Relaxed structures: ZrMo2Si3C6

In ZrMo2Si3C6, every Zr atom was replaced by Ti, Nb or Hf. Each began in the structure of ZrMo2Si3C6, and the atoms and the lattice relaxed within its symmetry.

ZrMo2Si3C6 (P3m1), unstable to distortion according to a learned potential, relaxed in PBEsol (VASP):
{"group": "P3m1", "cell": {"a": 3.174, "c": 16.417}, "sites": [["C", "1a", 0, 0, 0.3794], ["C", "1a", 0, 0, 0.8824], ["C", "1b", "1/3", "2/3", 0.0551], ["C", "1b", "1/3", "2/3", 0.6834], ["C", "1c", "2/3", "1/3", 0.2283], ["C", "1c", "2/3", "1/3", 0.5321], ["Mo", "1a", 0, 0, 0.0003], ["Mo", "1b", "1/3", "2/3", 0.1742], ["Si", "1a", 0, 0, 0.4964], ["Si", "1c", "2/3", "1/3", 0.3443], ["Si", "1c", "2/3", "1/3", 0.6496], ["Zr", "1b", "1/3", "2/3", 0.8208]]}

TiMo2Si3C6 (P3m1), relaxed in r2SCAN (VASP):
{"group": "P3m1", "cell": {"a": 3.153, "c": 16.12}, "sites": [["C", "1a", 0, 0, 0.3816], ["C", "1a", 0, 0, 0.8697], ["C", "1b", "1/3", "2/3", 0.0492], ["C", "1b", "1/3", "2/3", 0.6916], ["C", "1c", "2/3", "1/3", 0.2277], ["C", "1c", "2/3", "1/3", 0.5374], ["Mo", "1a", 0, 0, 0.9922], ["Mo", "1b", "1/3", "2/3", 0.1711], ["Si", "1a", 0, 0, 0.5009], ["Si", "1c", "2/3", "1/3", 0.3456], ["Si", "1c", "2/3", "1/3", 0.6572], ["Ti", "1b", "1/3", "2/3", 0.822]]}

TiMo2Si3C6 (P3m1), relaxed in PBEsol (VASP):
{"group": "P3m1", "cell": {"a": 3.141, "c": 16.073}, "sites": [["C", "1a", 0, 0, 0.3816], ["C", "1a", 0, 0, 0.8696], ["C", "1b", "1/3", "2/3", 0.0487], ["C", "1b", "1/3", "2/3", 0.6925], ["C", "1c", "2/3", "1/3", 0.2271], ["C", "1c", "2/3", "1/3", 0.5379], ["Mo", "1a", 0, 0, 0.9916], ["Mo", "1b", "1/3", "2/3", 0.1705], ["Si", "1a", 0, 0, 0.5012], ["Si", "1c", "2/3", "1/3", 0.3455], ["Si", "1c", "2/3", "1/3", 0.658], ["Ti", "1b", "1/3", "2/3", 0.8222]]}

NbMo2Si3C6 (P3m1), relaxed in r2SCAN (VASP):
{"group": "P3m1", "cell": {"a": 3.161, "c": 16.314}, "sites": [["C", "1a", 0, 0, 0.3816], ["C", "1a", 0, 0, 0.8724], ["C", "1b", "1/3", "2/3", 0.0526], ["C", "1b", "1/3", "2/3", 0.6878], ["C", "1c", "2/3", "1/3", 0.2293], ["C", "1c", "2/3", "1/3", 0.5356], ["Mo", "1a", 0, 0, 0.9955], ["Mo", "1b", "1/3", "2/3", 0.1732], ["Nb", "1b", "1/3", "2/3", 0.8211], ["Si", "1a", 0, 0, 0.4988], ["Si", "1c", "2/3", "1/3", 0.3453], ["Si", "1c", "2/3", "1/3", 0.6531]]}

NbMo2Si3C6 (P3m1), relaxed in PBEsol (VASP):
{"group": "P3m1", "cell": {"a": 3.149, "c": 16.274}, "sites": [["C", "1a", 0, 0, 0.3816], ["C", "1a", 0, 0, 0.8724], ["C", "1b", "1/3", "2/3", 0.052], ["C", "1b", "1/3", "2/3", 0.6887], ["C", "1c", "2/3", "1/3", 0.2288], ["C", "1c", "2/3", "1/3", 0.5359], ["Mo", "1a", 0, 0, 0.9951], ["Mo", "1b", "1/3", "2/3", 0.1724], ["Nb", "1b", "1/3", "2/3", 0.8212], ["Si", "1a", 0, 0, 0.4991], ["Si", "1c", "2/3", "1/3", 0.3453], ["Si", "1c", "2/3", "1/3", 0.6538]]}

HfMo2Si3C6 (P3m1), relaxed in r2SCAN (VASP) (doubtful):
{"group": "P3m1", "cell": {"a": 3.188, "c": 16.356}, "sites": [["C", "1a", 0, 0, 0.3797], ["C", "1a", 0, 0, 0.8797], ["C", "1b", "1/3", "2/3", 0.0537], ["C", "1b", "1/3", "2/3", 0.685], ["C", "1c", "2/3", "1/3", 0.2281], ["C", "1c", "2/3", "1/3", 0.533], ["Hf", "1b", "1/3", "2/3", 0.8215], ["Mo", "1a", 0, 0, 0.9996], ["Mo", "1b", "1/3", "2/3", 0.1738], ["Si", "1a", 0, 0, 0.4971], ["Si", "1c", "2/3", "1/3", 0.3443], ["Si", "1c", "2/3", "1/3", 0.6507]]}

HfMo2Si3C6 (P3m1), relaxed in PBEsol (VASP):
{"group": "P3m1", "cell": {"a": 3.174, "c": 16.336}, "sites": [["C", "1a", 0, 0, 0.3796], ["C", "1a", 0, 0, 0.8803], ["C", "1b", "1/3", "2/3", 0.0538], ["C", "1b", "1/3", "2/3", 0.6852], ["C", "1c", "2/3", "1/3", 0.2278], ["C", "1c", "2/3", "1/3", 0.5331], ["Hf", "1b", "1/3", "2/3", 0.8212], ["Mo", "1a", 0, 0, 0.9994], ["Mo", "1b", "1/3", "2/3", 0.1735], ["Si", "1a", 0, 0, 0.4972], ["Si", "1c", "2/3", "1/3", 0.3443], ["Si", "1c", "2/3", "1/3", 0.6511]]}
